Relaxed structures: Ru7Rh2Pt

The amount of Ag in Ru7Rh2Pt was varied, by putting it in place of one Ru atom (site 3 of 4) in cells of 30 and 10 atoms. In each cell the atoms and the lattice relaxed.

Ru7Rh2Pt (P-6m2), relaxed in PBEsol:
{"group": "P-6m2", "cell": {"a": 2.699, "c": 21.474}, "sites": [["Pt", "1f", "2/3", "1/3", 0.5], ["Rh", "2h", "1/3", "2/3", 0.1984], ["Ru", "1c", "1/3", "2/3", 0], ["Ru", "2h", "1/3", "2/3", 0.3941], ["Ru", "2i", "2/3", "1/3", 0.0973], ["Ru", "2i", "2/3", "1/3", 0.2993]]}

Ru7Rh2Pt (P-6m2), relaxed in HSE06:
{"group": "P-6m2", "cell": {"a": 2.695, "c": 21.424}, "sites": [["Pt", "1f", "2/3", "1/3", 0.5], ["Rh", "2h", "1/3", "2/3", 0.1982], ["Ru", "1c", "1/3", "2/3", 0], ["Ru", "2h", "1/3", "2/3", 0.3931], ["Ru", "2i", "2/3", "1/3", 0.0967], ["Ru", "2i", "2/3", "1/3", 0.2995]]}

Ag substituting for Ru (site 3 of 4) in Ru7Rh2Pt (P-6m2), 4.76% Ag, relaxed in r2SCAN:
{"group": "P31m", "cell": {"a": 4.705, "c": 21.655}, "sites": [["Ag", "1a", 0, 0, 0.7034], ["Pt", "1a", 0, 0, 0.5001], ["Pt", "2b", "1/3", "2/3", 0.4976], ["Rh", "3c", 0, 0.3332, 0.1984], ["Rh", "3c", 0, 0.3389, 0.805], ["Ru", "1a", 0, 0, 0.0974], ["Ru", "1a", 0, 0, 0.2986], ["Ru", "1a", 0, 0, 0.9036], ["Ru", "2b", "1/3", "2/3", 0.0977], ["Ru", "2b", "1/3", "2/3", 0.2989], ["Ru", "2b", "1/3", "2/3", 0.6998], ["Ru", "2b", "1/3", "2/3", 0.9048], ["Ru", "3c", 0, 0.3323, 0.3929], ["Ru", "3c", 0, 0.3336, 0.0008], ["Ru", "3c", 0, 0.3403, 0.6026]]}

Ag substituting for Ru (site 3 of 4) in Ru7Rh2Pt (P-6m2), 4.76% Ag, relaxed in PBEsol:
{"group": "P31m", "cell": {"a": 4.682, "c": 21.553}, "sites": [["Ag", "1a", 0, 0, 0.2971], ["Pt", "1a", 0, 0, 0.5], ["Pt", "2b", "1/3", "2/3", 0.5022], ["Rh", "3c", 0, 0.3333, 0.8015], ["Rh", "3c", 0, 0.338, 0.1953], ["Ru", "1a", 0, 0, 0.0967], ["Ru", "1a", 0, 0, 0.7014], ["Ru", "1a", 0, 0, 0.9024], ["Ru", "2b", "1/3", "2/3", 0.0956], ["Ru", "2b", "1/3", "2/3", 0.2999], ["Ru", "2b", "1/3", "2/3", 0.7012], ["Ru", "2b", "1/3", "2/3", 0.9021], ["Ru", "3c", 0, 0.3324, 0.6067], ["Ru", "3c", 0, 0.3336, 0.9992], ["Ru", "3c", 0, 0.34, 0.3975]]}

Ag substituting for Ru (site 3 of 4) in Ru7Rh2Pt (P-6m2), 4.76% Ag, relaxed in HSE06:
{"group": "P31m", "cell": {"a": 4.674, "c": 21.528}, "sites": [["Ag", "1a", 0, 0, 0.7032], ["Pt", "1a", 0, 0, 0.5013], ["Pt", "2b", "1/3", "2/3", 0.4972], ["Rh", "3c", 0, 0.6608, 0.8054], ["Rh", "3c", 0, 0.6671, 0.1983], ["Ru", "1a", 0, 0, 0.0968], ["Ru", "1a", 0, 0, 0.2988], ["Ru", "1a", 0, 0, 0.9042], ["Ru", "2b", "1/3", "2/3", 0.0973], ["Ru", "2b", "1/3", "2/3", 0.2992], ["Ru", "2b", "1/3", "2/3", 0.6992], ["Ru", "2b", "1/3", "2/3", 0.9055], ["Ru", "3c", 0, 0.6552, 0.6027], ["Ru", "3c", 0, 0.6662, 0.0009], ["Ru", "3c", 0, 0.6683, 0.3924]]}

Ag substituting for Ru (site 3 of 4) in Ru7Rh2Pt (P-6m2), 14.3% Ag, relaxed in r2SCAN:
10
Lattice="2.7169 0 0 -1.3584 2.3529 0 0 0 22.042" pbc="T T T"
Ru 1.358 0.784 1.997
Rh 0 1.569 4.131
Ag 1.358 0.784 6.548
Ru 0 1.569 8.964
Pt 1.358 0.784 11.167
Ru 0 1.569 13.454
Ru 1.358 0.784 15.49
Rh 0 1.569 17.668
Ru 1.358 0.784 19.858
Ru 0 1.569 21.954

Ag substituting for Ru (site 3 of 4) in Ru7Rh2Pt (P-6m2), 14.3% Ag, relaxed in PBEsol:
10
Lattice="2.7037 0 0 -1.3518 2.3414 0 0 0 21.902" pbc="T T T"
Ru 1.352 0.78 2.002
Rh 0 1.561 4.125
Ag 1.352 0.78 6.51
Ru 0 1.561 8.891
Pt 1.352 0.78 11.085
Ru 0 1.561 13.352
Ru 1.352 0.78 15.388
Rh 0 1.561 17.554
Ru 1.352 0.78 19.731
Ru 0 1.561 21.823

Ag substituting for Ru (site 3 of 4) in Ru7Rh2Pt (P-6m2), 14.3% Ag, relaxed in HSE06:
10
Lattice="2.7029 0 0 -1.3514 2.3408 0 0 0 21.9023" pbc="T T T"
Ru 1.351 0.78 1.974
Rh 0 1.561 4.07
Ag 1.351 0.78 6.499
Ru 0 1.561 8.926
Pt 1.351 0.78 11.101
Ru 0 1.561 13.391
Ru 1.351 0.78 15.395
Rh 0 1.561 17.561
Ru 1.351 0.78 19.739
Ru 0 1.561 21.809
